Relaxed structures: Sn3SeTe2

In Sn3SeTe2, a fraction x of the Te atoms was replaced by S. Every composition used one cell of 12 atoms with 4 of these sites, and the atoms and the lattice relaxed.

Sn3SeTe2 (C2/m), relaxed in r2SCAN (our DFT code):
{"group": "C2/m", "cell": {"a": 7.667, "b": 13.239, "c": 4.418, "beta": 125.16}, "sites": [["Se", "2d", 0, 0.5, 0.5], ["Sn", "2a", 0, 0, 0], ["Sn", "4g", 0, 0.3439, 0], ["Te", "4h", 0, 0.171, 0.5]]}

Sn3SeTe2 (C2/m), relaxed in PBEsol (our DFT code):
{"group": "C2/m", "cell": {"a": 7.573, "b": 13.077, "c": 4.364, "beta": 125.17}, "sites": [["Se", "2d", 0, 0.5, 0.5], ["Sn", "2a", 0, 0, 0], ["Sn", "4g", 0, 0.3446, 0], ["Te", "4h", 0, 0.1717, 0.5]]}

Sn3SeTe2 (C2/m), relaxed in N12 (VASP):
{"group": "C2/m", "cell": {"a": 7.604, "b": 13.142, "c": 4.38, "beta": 125.14}, "sites": [["Se", "2d", 0, 0.5, 0.5], ["Sn", "2a", 0, 0, 0], ["Sn", "4g", 0, 0.3442, 0], ["Te", "4h", 0, 0.1714, 0.5]]}

Sn3SeTe2 (C2/m), relaxed in r2SCAN+SOC (our DFT code):
{"group": "C2/m", "cell": {"a": 7.666, "b": 13.24, "c": 4.417, "beta": 125.16}, "sites": [["Se", "2d", 0, 0.5, 0.5], ["Sn", "2a", 0, 0, 0], ["Sn", "4g", 0, 0.344, 0], ["Te", "4h", 0, 0.1709, 0.5]]}

Sn3SeTe2 (C2/m), relaxed in HISS (our DFT code):
{"group": "C2/m", "cell": {"a": 7.727, "b": 13.33, "c": 4.446, "beta": 125.04}, "sites": [["Se", "2d", 0, 0.5, 0.5], ["Sn", "2a", 0, 0, 0], ["Sn", "4g", 0, 0.3423, 0], ["Te", "4h", 0, 0.1702, 0.5]]}

Sn3SeTe2 (C2/m), relaxed in HSE06 (our DFT code):
{"group": "C2/m", "cell": {"a": 7.643, "b": 13.198, "c": 4.404, "beta": 125.14}, "sites": [["Se", "2d", 0, 0.5, 0.5], ["Sn", "2a", 0, 0, 0], ["Sn", "4g", 0, 0.3441, 0], ["Te", "4h", 0, 0.1713, 0.5]]}

Sn6Se2Te3S (C2), relaxed in r2SCAN+SOC (our DFT code) (doubtful: the cells may differ in a second way, such as a distortion that only some of them made, so their differences needn't come from the stated change):
{"group": "C2", "cell": {"a": 7.528, "b": 13.584, "c": 7.555, "beta": 110.38}, "sites": [["S", "2a", 0, 0.3959, 0], ["Se", "2a", 0, 0.7428, 0], ["Se", "2b", 0, 0.2349, 0.5], ["Sn", "4c", 0.2382, 0.2659, 0.2307], ["Sn", "4c", 0.2392, 0.4175, 0.7577], ["Sn", "4c", 0.2497, 0.601, 0.2539], ["Te", "2a", 0, 0.0698, 0], ["Te", "2b", 0, 0.5746, 0.5], ["Te", "2b", 0, 0.9132, 0.5]]}

Sn3SeTeS (C2), relaxed in PBEsol (our DFT code):
{"group": "C2", "cell": {"a": 7.367, "b": 12.682, "c": 4.231, "beta": 125.02}, "sites": [["S", "2b", 0, 0.171, 0.5], ["Se", "2b", 0, 0.4941, 0.5], ["Sn", "2a", 0, 0.017, 0], ["Sn", "2a", 0, 0.3252, 0], ["Sn", "2a", 0, 0.656, 0], ["Te", "2b", 0, 0.8369, 0.5]]}

Sn3SeTeS (C2), relaxed in N12 (VASP) (doubtful: the cells may differ in a second way, such as a distortion that only some of them made, so their differences needn't come from the stated change):
{"group": "C2", "cell": {"a": 7.388, "b": 13.118, "c": 4.214, "beta": 124.75}, "sites": [["S", "2b", 0, 0.1802, 0.5], ["Se", "2b", 0, 0.5068, 0.5], ["Sn", "2a", 0, 0.006, 0], ["Sn", "2a", 0, 0.3123, 0], ["Sn", "2a", 0, 0.6501, 0], ["Te", "2b", 0, 0.8445, 0.5]]}

Sn3SeTeS (C2), relaxed in r2SCAN+SOC (our DFT code) (doubtful: the cells may differ in a second way, such as a distortion that only some of them made, so their differences needn't come from the stated change):
{"group": "C2", "cell": {"a": 7.444, "b": 13.26, "c": 4.24, "beta": 124.71}, "sites": [["S", "2b", 0, 0.1807, 0.5], ["Se", "2b", 0, 0.5078, 0.5], ["Sn", "2a", 0, 0.0049, 0], ["Sn", "2a", 0, 0.3123, 0], ["Sn", "2a", 0, 0.6497, 0], ["Te", "2b", 0, 0.8446, 0.5]]}

Sn3SeTeS (C2), relaxed in HISS (our DFT code) (doubtful: the cells may differ in a second way, such as a distortion that only some of them made, so their differences needn't come from the stated change):
{"group": "C2", "cell": {"a": 7.401, "b": 13.388, "c": 4.199, "beta": 124.53}, "sites": [["S", "2b", 0, 0.1826, 0.5], ["Se", "2b", 0, 0.51, 0.5], ["Sn", "2a", 0, 0.0027, 0], ["Sn", "2a", 0, 0.3103, 0], ["Sn", "2a", 0, 0.6483, 0], ["Te", "2b", 0, 0.8461, 0.5]]}

Sn3SeTeS (C2), relaxed in HSE06 (our DFT code) (doubtful: the cells may differ in a second way, such as a distortion that only some of them made, so their differences needn't come from the stated change):
{"group": "C2", "cell": {"a": 7.426, "b": 13.167, "c": 4.24, "beta": 124.78}, "sites": [["S", "2b", 0, 0.18, 0.5], ["Se", "2b", 0, 0.5064, 0.5], ["Sn", "2a", 0, 0.0061, 0], ["Sn", "2a", 0, 0.3132, 0], ["Sn", "2a", 0, 0.6499, 0], ["Te", "2b", 0, 0.8444, 0.5]]}

Sn6Se2TeS3 (C2), relaxed in PBEsol (our DFT code):
{"group": "C2", "cell": {"a": 7.201, "b": 12.597, "c": 7.229, "beta": 109.84}, "sites": [["S", "2a", 0, 0.0762, 0], ["S", "2a", 0, 0.4147, 0], ["S", "2b", 0, 0.5899, 0.5], ["Se", "2a", 0, 0.7606, 0], ["Se", "2b", 0, 0.2468, 0.5], ["Sn", "4c", 0.2374, 0.5853, 0.2436], ["Sn", "4c", 0.2376, 0.423, 0.7626], ["Sn", "4c", 0.2385, 0.2404, 0.2414], ["Te", "2b", 0, 0.9144, 0.5]]}

Sn6Se2TeS3 (C2), relaxed in r2SCAN+SOC (our DFT code) (doubtful: the cells may differ in a second way, such as a distortion that only some of them made, so their differences needn't come from the stated change):
{"group": "C2", "cell": {"a": 7.268, "b": 13.258, "c": 7.316, "beta": 110.67}, "sites": [["S", "2a", 0, 0.0857, 0], ["S", "2a", 0, 0.4373, 0], ["S", "2b", 0, 0.602, 0.5], ["Se", "2a", 0, 0.7671, 0], ["Se", "2b", 0, 0.2587, 0.5], ["Sn", "4c", 0.2388, 0.4091, 0.7609], ["Sn", "4c", 0.2411, 0.5761, 0.2309], ["Sn", "4c", 0.2461, 0.2287, 0.2548], ["Te", "2b", 0, 0.9215, 0.5]]}

Sn6Se2TeS3 (C2), relaxed in HSE06 (our DFT code) (doubtful: the cells may differ in a second way, such as a distortion that only some of them made, so their differences needn't come from the stated change):
{"group": "C2", "cell": {"a": 7.22, "b": 13.17, "c": 7.375, "beta": 110.49}, "sites": [["S", "2a", 0, 0.0852, 0], ["S", "2a", 0, 0.4365, 0], ["S", "2b", 0, 0.601, 0.5], ["Se", "2a", 0, 0.7666, 0], ["Se", "2b", 0, 0.2584, 0.5], ["Sn", "4c", 0.239, 0.4099, 0.7612], ["Sn", "4c", 0.2414, 0.5765, 0.2302], ["Sn", "4c", 0.2469, 0.2291, 0.2563], ["Te", "2b", 0, 0.9214, 0.5]]}

Sn3SeS2 (C2/m), relaxed in r2SCAN (our DFT code):
{"group": "C2/m", "cell": {"a": 7.202, "b": 12.46, "c": 4.152, "beta": 125.19}, "sites": [["S", "4h", 0, 0.165, 0.5], ["Se", "2d", 0, 0.5, 0.5], ["Sn", "2a", 0, 0, 0], ["Sn", "4g", 0, 0.3271, 0]]}

Sn3SeS2 (started in C2/m), relaxed in N12 (VASP):
{"group": "Immm", "cell": {"a": 4.122, "b": 5.846, "c": 12.378}, "sites": [["S", "4j", 0, 0.5, 0.335], ["Se", "2d", 0, 0.5, 0], ["Sn", "2a", 0, 0, 0], ["Sn", "4i", 0, 0, 0.3268]]}

Sn3SeS2 (C2/m), relaxed in r2SCAN+SOC (our DFT code):
{"group": "C2/m", "cell": {"a": 7.2, "b": 12.457, "c": 4.15, "beta": 125.19}, "sites": [["S", "4h", 0, 0.165, 0.5], ["Se", "2d", 0, 0.5, 0.5], ["Sn", "2a", 0, 0, 0], ["Sn", "4g", 0, 0.3271, 0]]}

Sn3SeS2 (C2/m), relaxed in HISS (our DFT code):
{"group": "C2/m", "cell": {"a": 7.173, "b": 12.412, "c": 4.136, "beta": 125.2}, "sites": [["S", "4h", 0, 0.1649, 0.5], ["Se", "2d", 0, 0.5, 0.5], ["Sn", "2a", 0, 0, 0], ["Sn", "4g", 0, 0.327, 0]]}

Sn3SeS2 (C2/m), relaxed in HSE06 (our DFT code):
{"group": "C2/m", "cell": {"a": 7.188, "b": 12.44, "c": 4.143, "beta": 125.18}, "sites": [["S", "4h", 0, 0.1648, 0.5], ["Se", "2d", 0, 0.5, 0.5], ["Sn", "2a", 0, 0, 0], ["Sn", "4g", 0, 0.3269, 0]]}
